Relaxed structures: PbSe2

In PbSe2, one Pb atom in 8 was replaced by In, Sb or Bi. All runs used one cell of 24 atoms, in which the atoms and the lattice relaxed.

PbSe2 (I4/mcm), relaxed in optB88-vdW (VASP):
{"group": "I4/mcm", "cell": {"a": 6.488, "c": 7.834}, "sites": [["Pb", "4a", 0, 0, 0.25], ["Se", "8h", 0.1323, 0.3677, 0]]}

PbSe2 (I4/mcm), relaxed in rMS-RPBEl (VASP):
{"group": "I4/mcm", "cell": {"a": 6.494, "c": 7.876}, "sites": [["Pb", "4a", 0, 0, 0.25], ["Se", "8h", 0.1303, 0.3697, 0]]}

PbSe2 (I4/mcm), relaxed in r2SCAN+SOC (our DFT code):
{"group": "I4/mcm", "cell": {"a": 6.484, "c": 7.782}, "sites": [["Pb", "4a", 0, 0, 0.25], ["Se", "8h", 0.1293, 0.3707, 0]]}

PbSe2 (I4/mcm), relaxed in HSE06 (VASP):
{"group": "I4/mcm", "cell": {"a": 6.446, "c": 7.817}, "sites": [["Pb", "4a", 0, 0, 0.25], ["Se", "8h", 0.1296, 0.3704, 0]]}

In substituting for Pb in PbSe2 (I4/mcm), 1 in 8, relaxed in r2SCAN (our DFT code):
{"group": "I422", "cell": {"a": 9.143, "c": 15.523}, "sites": [["In", "2b", 0, 0, 0.5], ["Pb", "2a", 0, 0, 0], ["Pb", "4c", 0, 0.5, 0], ["Pb", "4d", 0, 0.5, 0.25], ["Pb", "4e", 0, 0, 0.2527], ["Se", "16k", 0.1201, 0.2477, 0.3766], ["Se", "16k", 0.1204, 0.2499, 0.8746]]}

In substituting for Pb in PbSe2 (I4/mcm), 1 in 8, relaxed in PBEsol (our DFT code):
{"group": "I422", "cell": {"a": 8.992, "c": 15.404}, "sites": [["In", "2b", 0, 0, 0.5], ["Pb", "2a", 0, 0, 0], ["Pb", "4c", 0, 0.5, 0], ["Pb", "4d", 0, 0.5, 0.25], ["Pb", "4e", 0, 0, 0.2523], ["Se", "16k", 0.1172, 0.2475, 0.377], ["Se", "16k", 0.1177, 0.2493, 0.8743]]}

In substituting for Pb in PbSe2 (I4/mcm), 1 in 8, relaxed in optB88-vdW (VASP):
{"group": "I422", "cell": {"a": 9.146, "c": 15.722}, "sites": [["In", "2b", 0, 0, 0.5], ["Pb", "2a", 0, 0, 0], ["Pb", "4c", 0, 0.5, 0], ["Pb", "4d", 0, 0.5, 0.25], ["Pb", "4e", 0, 0, 0.2526], ["Se", "16k", 0.117, 0.2515, 0.3754], ["Se", "16k", 0.1185, 0.249, 0.8743]]}

In substituting for Pb in PbSe2 (I4/mcm), 1 in 8, relaxed in rMS-RPBEl (VASP):
{"group": "I422", "cell": {"a": 9.166, "c": 15.701}, "sites": [["In", "2b", 0, 0, 0.5], ["Pb", "2a", 0, 0, 0], ["Pb", "4c", 0, 0.5, 0], ["Pb", "4d", 0, 0.5, 0.25], ["Pb", "4e", 0, 0, 0.253], ["Se", "16k", 0.1194, 0.2499, 0.376], ["Se", "16k", 0.1202, 0.2496, 0.8744]]}

In substituting for Pb in PbSe2 (I4/mcm), 1 in 8, relaxed in r2SCAN+SOC (our DFT code):
{"group": "I422", "cell": {"a": 9.153, "c": 15.467}, "sites": [["In", "2b", 0, 0, 0.5], ["Pb", "2a", 0, 0, 0], ["Pb", "4c", 0, 0.5, 0], ["Pb", "4d", 0, 0.5, 0.25], ["Pb", "4e", 0, 0, 0.2521], ["Se", "16k", 0.1205, 0.2505, 0.8749], ["Se", "16k", 0.1209, 0.2461, 0.377]]}

In substituting for Pb in PbSe2 (I4/mcm), 1 in 8, relaxed in HSE06 (VASP):
{"group": "I422", "cell": {"a": 9.111, "c": 15.468}, "sites": [["In", "2b", 0, 0, 0.5], ["Pb", "2a", 0, 0, 0], ["Pb", "4c", 0, 0.5, 0], ["Pb", "4d", 0, 0.5, 0.25], ["Pb", "4e", 0, 0, 0.2521], ["Se", "16k", 0.1201, 0.2506, 0.875], ["Se", "16k", 0.1207, 0.2451, 0.3772]]}

Sb substituting for Pb in PbSe2 (I4/mcm), 1 in 8, relaxed in r2SCAN (our DFT code):
{"group": "I422", "cell": {"a": 9.195, "c": 15.338}, "sites": [["Pb", "2a", 0, 0, 0], ["Pb", "4c", 0, 0.5, 0], ["Pb", "4d", 0, 0.5, 0.25], ["Pb", "4e", 0, 0, 0.2507], ["Sb", "2b", 0, 0, 0.5], ["Se", "16k", 0.1194, 0.2501, 0.8751], ["Se", "16k", 0.1209, 0.2418, 0.3794]]}

Sb substituting for Pb in PbSe2 (I4/mcm), 1 in 8, relaxed in PBEsol (our DFT code):
{"group": "I422", "cell": {"a": 9.053, "c": 15.194}, "sites": [["Pb", "2a", 0, 0, 0], ["Pb", "4c", 0, 0.5, 0], ["Pb", "4d", 0, 0.5, 0.25], ["Pb", "4e", 0, 0, 0.2497], ["Sb", "2b", 0, 0, 0.5], ["Se", "16k", 0.1171, 0.2492, 0.8751], ["Se", "16k", 0.1179, 0.2409, 0.3796]]}

Sb substituting for Pb in PbSe2 (I4/mcm), 1 in 8, relaxed in optB88-vdW (VASP):
{"group": "I422", "cell": {"a": 9.213, "c": 15.413}, "sites": [["Pb", "2a", 0, 0, 0], ["Pb", "4c", 0, 0.5, 0], ["Pb", "4d", 0, 0.5, 0.25], ["Pb", "4e", 0, 0, 0.2499], ["Sb", "2b", 0, 0, 0.5], ["Se", "16k", 0.1169, 0.2497, 0.875], ["Se", "16k", 0.1183, 0.2424, 0.379]]}

Sb substituting for Pb in PbSe2 (I4/mcm), 1 in 8, relaxed in rMS-RPBEl (VASP):
{"group": "I422", "cell": {"a": 9.216, "c": 15.449}, "sites": [["Pb", "2a", 0, 0, 0], ["Pb", "4c", 0, 0.5, 0], ["Pb", "4d", 0, 0.5, 0.25], ["Pb", "4e", 0, 0, 0.2505], ["Sb", "2b", 0, 0, 0.5], ["Se", "16k", 0.1187, 0.2501, 0.8753], ["Se", "16k", 0.1208, 0.2394, 0.3799]]}

Sb substituting for Pb in PbSe2 (I4/mcm), 1 in 8, relaxed in r2SCAN+SOC (our DFT code):
{"group": "I422", "cell": {"a": 9.198, "c": 15.337}, "sites": [["Pb", "2a", 0, 0, 0], ["Pb", "4c", 0, 0.5, 0], ["Pb", "4d", 0, 0.5, 0.25], ["Pb", "4e", 0, 0, 0.2499], ["Sb", "2b", 0, 0, 0.5], ["Se", "16k", 0.1202, 0.2502, 0.8754], ["Se", "16k", 0.1212, 0.2411, 0.3792]]}

Sb substituting for Pb in PbSe2 (I4/mcm), 1 in 8, relaxed in HSE06 (VASP):
{"group": "I422", "cell": {"a": 9.153, "c": 15.315}, "sites": [["Pb", "2a", 0, 0, 0], ["Pb", "4c", 0, 0.5, 0], ["Pb", "4d", 0, 0.5, 0.25], ["Pb", "4e", 0, 0, 0.2513], ["Sb", "2b", 0, 0, 0.5], ["Se", "16k", 0.1198, 0.2495, 0.8751], ["Se", "16k", 0.1209, 0.2412, 0.3804]]}

Bi substituting for Pb in PbSe2 (I4/mcm), 1 in 8, relaxed in r2SCAN (our DFT code):
{"group": "I422", "cell": {"a": 9.211, "c": 15.373}, "sites": [["Bi", "2b", 0, 0, 0.5], ["Pb", "2a", 0, 0, 0], ["Pb", "4c", 0, 0.5, 0], ["Pb", "4d", 0, 0.5, 0.25], ["Pb", "4e", 0, 0, 0.249], ["Se", "16k", 0.1193, 0.2506, 0.8753], ["Se", "16k", 0.1211, 0.2441, 0.3779]]}

Bi substituting for Pb in PbSe2 (I4/mcm), 1 in 8, relaxed in PBEsol (our DFT code):
{"group": "I422", "cell": {"a": 9.072, "c": 15.228}, "sites": [["Bi", "2b", 0, 0, 0.5], ["Pb", "2a", 0, 0, 0], ["Pb", "4c", 0, 0.5, 0], ["Pb", "4d", 0, 0.5, 0.25], ["Pb", "4e", 0, 0, 0.2487], ["Se", "16k", 0.1171, 0.2498, 0.8752], ["Se", "16k", 0.1183, 0.2443, 0.3777]]}

Bi substituting for Pb in PbSe2 (I4/mcm), 1 in 8, relaxed in optB88-vdW (VASP):
{"group": "I422", "cell": {"a": 9.228, "c": 15.445}, "sites": [["Bi", "2b", 0, 0, 0.5], ["Pb", "2a", 0, 0, 0], ["Pb", "4c", 0, 0.5, 0], ["Pb", "4d", 0, 0.5, 0.25], ["Pb", "4e", 0, 0, 0.2488], ["Se", "16k", 0.1169, 0.2502, 0.8752], ["Se", "16k", 0.1186, 0.2447, 0.3776]]}

Bi substituting for Pb in PbSe2 (I4/mcm), 1 in 8, relaxed in rMS-RPBEl (VASP):
{"group": "I422", "cell": {"a": 9.237, "c": 15.483}, "sites": [["Bi", "2b", 0, 0, 0.5], ["Pb", "2a", 0, 0, 0], ["Pb", "4c", 0, 0.5, 0], ["Pb", "4d", 0, 0.5, 0.25], ["Pb", "4e", 0, 0, 0.2491], ["Se", "16k", 0.1189, 0.2504, 0.8754], ["Se", "16k", 0.121, 0.243, 0.3781]]}

Bi substituting for Pb in PbSe2 (I4/mcm), 1 in 8, relaxed in r2SCAN+SOC (our DFT code):
{"group": "I422", "cell": {"a": 9.212, "c": 15.404}, "sites": [["Bi", "2b", 0, 0, 0.5], ["Pb", "2a", 0, 0, 0], ["Pb", "4c", 0, 0.5, 0], ["Pb", "4d", 0, 0.5, 0.25], ["Pb", "4e", 0, 0, 0.2497], ["Se", "16k", 0.1208, 0.2494, 0.875], ["Se", "16k", 0.1211, 0.2471, 0.3768]]}

Bi substituting for Pb in PbSe2 (I4/mcm), 1 in 8, relaxed in HSE06 (VASP):
{"group": "I422", "cell": {"a": 9.171, "c": 15.356}, "sites": [["Bi", "2b", 0, 0, 0.5], ["Pb", "2a", 0, 0, 0], ["Pb", "4c", 0, 0.5, 0], ["Pb", "4d", 0, 0.5, 0.25], ["Pb", "4e", 0, 0, 0.2495], ["Se", "16k", 0.1195, 0.2502, 0.8752], ["Se", "16k", 0.1213, 0.2438, 0.3785]]}
